Relaxed structures: YTaO4

Films of YTaO4 with (010) faces were cut to different thicknesses. Each has the bulk's composition, and bare surfaces. Indices refer to the conventional cell of the ordered crystal (P2/c). The in-plane lattice was held at the bulk's, and all atoms relaxed.

The (010) surface of YTaO4 (P2/c), 5.4 Å film, relaxed in PBEsol (VASP):
12
Lattice="5.2867 0 0 -0.5986 5.0696 0 0 0 17.5494" pbc="T T F"
O -0.117 2.71 6.514
O 1.863 4.895 6.514
Y 3.815 1.267 7.468
Ta 0.873 3.802 7.612
O 2.248 2.578 8.32
O -0.502 5.027 8.32
O 4.891 2.578 9.23
O 2.141 5.027 9.23
Ta 3.516 3.802 9.938
Y 1.172 1.267 10.082
O 2.526 2.71 11.035
O 4.506 4.895 11.035

The (010) surface of YTaO4 (P2/c), 10.8 Å film, relaxed in PBEsol (VASP):
24
Lattice="5.2867 0 0 -0.5986 5.0696 0 0 0 22.9715" pbc="T T F"
O -0.091 2.694 6.49
O 1.836 4.911 6.49
Y 3.815 1.267 7.434
Ta 0.873 3.802 7.608
O 2.29 2.596 8.335
O -0.544 5.008 8.335
O 4.95 2.629 9.153
O 2.083 4.975 9.153
Ta 3.516 3.802 9.818
Y 1.172 1.267 10.203
O 2.839 2.536 11.011
O 4.193 5.069 11.011
O 0.196 2.536 11.96
O 1.549 5.069 11.96
Y 3.815 1.267 12.769
Ta 0.873 3.802 13.153
O 2.306 2.629 13.819
O -0.561 4.975 13.819
O 4.933 2.596 14.637
O 2.099 5.008 14.637
Ta 3.516 3.802 15.363
Y 1.172 1.267 15.537
O 2.553 2.694 16.481
O 4.479 4.911 16.481

The (010) surface of YTaO4 (P2/c), 16.3 Å film, relaxed in PBEsol (VASP):
36
Lattice="5.2867 0 0 -0.5986 5.0696 0 0 0 28.3936" pbc="T T F"
O -0.091 2.695 6.481
O 1.836 4.909 6.481
Y 3.815 1.267 7.426
Ta 0.873 3.802 7.6
O 2.287 2.595 8.33
O -0.542 5.009 8.33
O 4.944 2.628 9.139
O 2.088 4.977 9.139
Ta 3.516 3.802 9.809
Y 1.172 1.267 10.194
O 2.845 2.54 11.011
O 4.187 5.064 11.011
O 2.124 0.009 11.933
O 0.22 2.526 11.933
Y 3.815 1.267 12.747
Ta 0.873 3.802 13.141
O 2.309 2.626 13.847
O -0.564 4.978 13.847
O 4.953 2.626 14.547
O 2.079 4.978 14.547
Ta 3.516 3.802 15.253
Y 1.172 1.267 15.646
O 4.767 0.009 16.46
O 2.863 2.526 16.46
O 0.202 2.54 17.382
O 1.544 5.064 17.382
Y 3.815 1.267 18.199
Ta 0.873 3.802 18.585
O 2.301 2.628 19.255
O -0.555 4.977 19.255
O 4.931 2.595 20.064
O 2.101 5.009 20.064
Ta 3.516 3.802 20.794
Y 1.172 1.267 20.967
O 2.553 2.695 21.913
O 4.479 4.909 21.913
